Relaxed structures: Cs2SeCl6

Films of Cs2SeCl6 with (110) faces were cut to different thicknesses. Each has the bulk's composition, and bare surfaces. The in-plane lattice was held at the bulk's, and all atoms relaxed.

Cs2SeCl6 (Fm-3m), relaxed in HSE06:
{"group": "Fm-3m", "cell": {"a": 10.564}, "sites": [["Cl", "24e", 0, 0, 0.2276], ["Cs", "8c", 0.25, 0.25, 0.25], ["Se", "4a", 0, 0, 0]]}

The (110) surface of Cs2SeCl6 (Fm-3m), 3.6 Å film, relaxed in HSE06:
9
Lattice="7.4724 0 0 0 10.5676 0 0 0 16.4073" pbc="T T F"
Cl 2.027 5.284 6.505
Cl 5.445 5.284 6.505
Cl 3.736 2.87 8.204
Cs 0 3.034 8.204
Se 3.736 5.284 8.204
Cs 0 7.533 8.204
Cl 3.736 7.697 8.204
Cl 2.027 5.284 9.902
Cl 5.445 5.284 9.902

The (110) surface of Cs2SeCl6 (Fm-3m), 3.6 Å film, relaxed in PBEsol:
9
Lattice="7.2565 0 0 0 10.2622 0 0 0 16.4073" pbc="T T F"
Cl 1.919 5.131 6.501
Cl 5.337 5.131 6.501
Cl 3.628 2.714 8.204
Cs 0 2.909 8.204
Se 3.628 5.131 8.204
Cs 0 7.354 8.204
Cl 3.628 7.548 8.204
Cl 1.919 5.131 9.906
Cl 5.337 5.131 9.906

The (110) surface of Cs2SeCl6 (Fm-3m), 3.6 Å film, relaxed in r2SCAN:
9
Lattice="7.3548 0 0 0 10.4012 0 0 0 16.4073" pbc="T T F"
Cl 1.959 5.201 6.49
Cl 5.396 5.201 6.49
Cl 3.677 2.766 8.204
Cs 0 2.924 8.204
Se 3.677 5.201 8.204
Cs 0 7.477 8.204
Cl 3.677 7.635 8.204
Cl 1.959 5.201 9.917
Cl 5.396 5.201 9.917

The (110) surface of Cs2SeCl6 (Fm-3m), 7.3 Å film, relaxed in HSE06:
18
Lattice="7.4724 0 0 0 10.5676 0 0 0 20.0357" pbc="T T F"
Cl 2.05 5.284 6.538
Cl 5.423 5.284 6.538
Cl 3.736 2.879 8.148
Se 3.736 5.284 8.141
Cl 3.736 7.688 8.148
Cs 0 2.794 8.378
Cs 0 7.773 8.378
Cl 2.021 5.284 9.964
Cl 5.452 5.284 9.964
Cl 1.715 0 10.071
Cl 5.757 0 10.071
Cs 3.736 2.489 11.658
Cs 3.736 8.078 11.658
Se 0 0 11.894
Cl 0 2.405 11.888
Cl 0 8.163 11.888
Cl 1.686 0 13.497
Cl 5.786 0 13.497

The (110) surface of Cs2SeCl6 (Fm-3m), 7.3 Å film, relaxed in PBEsol:
18
Lattice="7.2565 0 0 0 10.2622 0 0 0 20.0357" pbc="T T F"
Cl 1.921 5.131 6.59
Cl 5.336 5.131 6.59
Cl 3.628 2.722 8.221
Se 3.628 5.131 8.205
Cl 3.628 7.541 8.221
Cs 0 2.71 8.371
Cs 0 7.552 8.371
Cl 1.698 0 10.023
Cl 5.558 0 10.023
Cl 1.93 5.131 10.013
Cl 5.327 5.131 10.013
Cs 3.628 2.421 11.665
Cs 3.628 7.841 11.665
Se 0 0 11.831
Cl 0 2.409 11.815
Cl 0 7.853 11.815
Cl 1.708 0 13.446
Cl 5.549 0 13.446

The (110) surface of Cs2SeCl6 (Fm-3m), 7.3 Å film, relaxed in r2SCAN:
18
Lattice="7.3548 0 0 0 10.4012 0 0 0 20.0357" pbc="T T F"
Cl 1.97 5.201 6.541
Cl 5.385 5.201 6.541
Cl 3.677 2.776 8.181
Se 3.677 5.201 8.161
Cl 3.677 7.625 8.181
Cs 0 2.725 8.342
Cs 0 7.676 8.342
Cl 1.722 0 10.049
Cl 5.633 0 10.049
Cl 1.956 5.201 9.987
Cl 5.399 5.201 9.987
Cs 3.677 2.476 11.693
Cs 3.677 7.926 11.693
Se 0 0 11.875
Cl 0 2.425 11.855
Cl 0 7.976 11.855
Cl 1.708 0 13.495
Cl 5.647 0 13.495

The (110) surface of Cs2SeCl6 (Fm-3m), 10.9 Å film, relaxed in HSE06:
27
Lattice="7.4724 0 0 0 10.5676 0 0 0 23.6641" pbc="T T F"
Cl 2.049 5.284 6.436
Cl 5.424 5.284 6.436
Cl 3.736 2.876 8.101
Se 3.736 5.284 8.056
Cl 3.736 7.692 8.101
Cs 0 2.837 8.274
Cs 0 7.73 8.274
Cl 2.01 5.284 9.84
Cl 5.462 5.284 9.84
Cl 1.691 0 10.119
Cl 5.781 0 10.119
Se 0 0 11.832
Cl 0 2.403 11.832
Cs 3.736 2.723 11.832
Cs 3.736 7.845 11.832
Cl 0 8.165 11.832
Cl 1.691 0 13.545
Cl 5.781 0 13.545
Cl 2.01 5.284 13.824
Cl 5.462 5.284 13.824
Cs 0 2.837 15.391
Cs 0 7.73 15.391
Cl 3.736 2.876 15.563
Se 3.736 5.284 15.608
Cl 3.736 7.692 15.563
Cl 2.049 5.284 17.228
Cl 5.424 5.284 17.228

The (110) surface of Cs2SeCl6 (Fm-3m), 10.9 Å film, relaxed in PBEsol:
27
Lattice="7.2565 0 0 0 10.2622 0 0 0 23.6641" pbc="T T F"
Cl 1.921 5.131 6.547
Cl 5.335 5.131 6.547
Cl 3.628 2.719 8.227
Se 3.628 5.131 8.176
Cl 3.628 7.543 8.227
Cs 0 2.734 8.34
Cs 0 7.528 8.34
Cl 1.917 5.131 9.952
Cl 5.339 5.131 9.952
Cl 1.694 0 10.116
Cl 5.563 0 10.116
Se 0 0 11.832
Cl 0 2.408 11.832
Cs 3.628 2.612 11.832
Cs 3.628 7.65 11.832
Cl 0 7.854 11.832
Cl 1.694 0 13.548
Cl 5.563 0 13.548
Cl 1.917 5.131 13.712
Cl 5.339 5.131 13.712
Cs 0 2.734 15.325
Cs 0 7.528 15.325
Cl 3.628 2.719 15.437
Cl 3.628 7.543 15.437
Se 3.628 5.131 15.489
Cl 1.921 5.131 17.117
Cl 5.335 5.131 17.117

The (110) surface of Cs2SeCl6 (Fm-3m), 10.9 Å film, relaxed in r2SCAN:
27
Lattice="7.3548 0 0 0 10.4012 0 0 0 23.6641" pbc="T T F"
Cl 1.969 5.201 6.477
Cl 5.385 5.201 6.477
Se 3.677 5.201 8.114
Cl 3.677 2.772 8.166
Cl 3.677 7.629 8.166
Cs 0 2.755 8.278
Cs 0 7.646 8.278
Cl 1.947 5.201 9.905
Cl 5.407 5.201 9.905
Cl 1.707 0 10.107
Cl 5.647 0 10.107
Se 0 0 11.832
Cl 0 2.422 11.832
Cs 3.677 2.656 11.832
Cs 3.677 7.745 11.832
Cl 0 7.979 11.832
Cl 1.707 0 13.557
Cl 5.647 0 13.557
Cl 1.947 5.201 13.759
Cl 5.407 5.201 13.759
Cs 0 2.755 15.386
Cs 0 7.646 15.386
Cl 3.677 2.772 15.498
Se 3.677 5.201 15.55
Cl 3.677 7.629 15.498
Cl 1.969 5.201 17.187
Cl 5.385 5.201 17.187

The (110) surface of Cs2SeCl6 (Fm-3m), 14.5 Å film, relaxed in HSE06:
36
Lattice="7.4724 0 0 0 10.5676 0 0 0 27.2924" pbc="T T F"
Cl 2.051 5.284 6.399
Cl 5.422 5.284 6.399
Se 3.736 5.284 8.016
Cl 3.736 2.877 8.055
Cl 3.736 7.69 8.055
Cs 0 2.829 8.234
Cs 0 7.739 8.234
Cl 2.01 5.284 9.808
Cl 5.462 5.284 9.808
Cl 1.695 0 10.021
Cl 5.777 0 10.021
Cs 3.736 2.675 11.733
Cs 3.736 7.893 11.733
Se 0 0 11.754
Cl 0 2.404 11.781
Cl 0 8.163 11.781
Cl 1.697 0 13.433
Cl 5.775 0 13.433
Cl 2.039 5.284 13.859
Cl 5.433 5.284 13.859
Cl 3.736 2.88 15.511
Se 3.736 5.284 15.538
Cl 3.736 7.688 15.511
Cs 0 2.609 15.559
Cs 0 7.959 15.559
Cl 2.041 5.284 17.272
Cl 5.432 5.284 17.272
Cl 1.726 0 17.484
Cl 5.746 0 17.484
Cs 3.736 2.455 19.059
Cs 3.736 8.113 19.059
Cl 0 2.406 19.238
Cl 0 8.161 19.238
Se 0 0 19.276
Cl 1.686 0 20.893
Cl 5.787 0 20.893

The (110) surface of Cs2SeCl6 (Fm-3m), 14.5 Å film, relaxed in PBEsol:
36
Lattice="7.2565 0 0 0 10.2622 0 0 0 27.2924" pbc="T T F"
Cl 1.923 5.131 6.562
Cl 5.334 5.131 6.562
Cl 3.628 2.72 8.235
Se 3.628 5.131 8.188
Cl 3.628 7.542 8.235
Cs 0 2.729 8.346
Cs 0 7.533 8.346
Cl 1.917 5.131 9.97
Cl 5.339 5.131 9.97
Cl 1.695 0 10.079
Cl 5.562 0 10.079
Se 0 0 11.81
Cl 0 2.409 11.835
Cs 3.628 2.585 11.809
Cs 3.628 7.677 11.809
Cl 0 7.853 11.835
Cl 1.703 0 13.498
Cl 5.553 0 13.498
Cl 1.925 5.131 13.794
Cl 5.331 5.131 13.794
Cs 0 2.546 15.484
Cl 3.628 2.722 15.458
Se 3.628 5.131 15.483
Cl 3.628 7.54 15.458
Cs 0 7.716 15.484
Cl 1.934 5.131 17.214
Cl 5.323 5.131 17.214
Cl 1.711 0 17.323
Cl 5.546 0 17.323
Cs 3.628 2.402 18.947
Cs 3.628 7.861 18.947
Se 0 0 19.104
Cl 0 2.411 19.057
Cl 0 7.851 19.057
Cl 1.706 0 20.731
Cl 5.551 0 20.731

The (110) surface of Cs2SeCl6 (Fm-3m), 14.5 Å film, relaxed in r2SCAN:
36
Lattice="7.3548 0 0 0 10.4012 0 0 0 27.2924" pbc="T T F"
Cl 1.971 5.201 6.466
Cl 5.384 5.201 6.466
Cl 3.677 2.773 8.145
Se 3.677 5.201 8.1
Cl 3.677 7.628 8.145
Cs 0 2.749 8.267
Cs 0 7.652 8.267
Cl 1.947 5.201 9.898
Cl 5.407 5.201 9.898
Cl 1.711 0 10.05
Cl 5.644 0 10.05
Se 0 0 11.795
Cl 0 2.424 11.816
Cs 3.677 2.623 11.779
Cs 3.677 7.778 11.779
Cl 0 7.977 11.816
Cl 1.712 0 13.489
Cl 5.642 0 13.489
Cl 1.965 5.201 13.803
Cl 5.39 5.201 13.803
Cs 0 2.578 15.514
Cl 3.677 2.776 15.477
Se 3.677 5.201 15.498
Cl 3.677 7.625 15.477
Cs 0 7.824 15.514
Cl 1.967 5.201 17.242
Cl 5.388 5.201 17.242
Cl 1.73 0 17.394
Cl 5.625 0 17.394
Cs 3.677 2.452 19.026
Cs 3.677 7.95 19.026
Cl 0 2.427 19.147
Cl 0 7.974 19.147
Se 0 0 19.193
Cl 1.707 0 20.827
Cl 5.648 0 20.827
